Hexagonal Mn3CoRuGe3 from first principles

This crystal was built from Mn3Fe2Ge3 (P63/mcm) by replacing 50% of the Fe by Co in an ordered pattern, then replacing Fe by Ru.

Structure relaxed by PBEsol in the program VASP. Also run on that structure: r2SCAN (VASP). Relaxed separately: the machine-learned potential MACE-MPA-0.

Computing times, on virtual CPUs of a shared Intel Xeon server
Method | k-points | One run
PBEsol (VASP) | 6×6×7 | not given
r2SCAN (VASP) | 6×6×7 | not given
MS-B86bl (VASP) | 6×6×7 | not given
MACE-MPA-0 | n/a | under 1 s on 1 CPU
PBEsol+DMFT (w2dynamics) | 6×6×6 | 13 min on 16 CPUs
One run is the wall time to compute the 16-atom cell from scratch, at fixed geometry with those k-points, plus any analysis of its bands, orbitals and charges, which differs between methods. DMFT's k-points and times are for primitive cells, which can have fewer atoms, and one run covers its bands and all the iterations of its loop.

The formation energy's elemental references include antiferromagnetic fcc Mn. Bulk Mn3CoRuGe3 was computed with parallel spins. At its relaxed geometry under PBEsol, one antiparallel start ends about 30 meV per magnetic atom higher, and no other order was tried.

The crystal is hexagonal (P6322). Its primitive cell in POSCAR format:
Mn3CoRuGe3
1.0
6.9827 0 0
-3.4913 6.0472 0
0 0 5.0353
Mn Co Ru Ge
6 2 2 6
Direct
0.2362 0 0.25
0.7638 0 0.75
0.2362 0.2362 0.75
0.7638 0.7638 0.25
0 0.2362 0.25
0 0.7638 0.75
0.3333 0.6667 0
0.6667 0.3333 0.5
0.6667 0.3333 0
0.3333 0.6667 0.5
0.6025 0 0.25
0.3975 0 0.75
0.6025 0.6025 0.75
0.3975 0.3975 0.25
0 0.6025 0.25
0 0.3975 0.75

Formation energy (eV/atom): PBEsol gives −0.095, MACE-MPA-0 gives −0.152
Spin moment per atom (μB): PBEsol gives 1.18, r2SCAN gives 1.36
Volume per atom (Å³): PBEsol gives 13.29, MACE-MPA-0 gives 13.72
Bulk modulus (GPa): MACE-MPA-0 gives 140

It has no band gap in PBEsol, and the states at the Fermi level are mainly Mn d and Co d. Dynamical mean-field theory (PBEsol+DMFT in w2dynamics; U = 7.3 eV and J = 0.88 eV on Co d; U = 6 eV and J = 0.76 eV on Mn d; U = 4.7 eV and J = 0.62 eV on Ru d) describes the paramagnet at 600 K. Such results depend on U and J. The paramagnet is a bad metal, in which d electrons of Mn scatter too strongly to form quasiparticles, so it has no mass enhancement. It has unscreened d moments of up to 3.0 μB.

At 0 K, MACE-MPA-0 finds no imaginary vibration in a supercell of 32 atoms.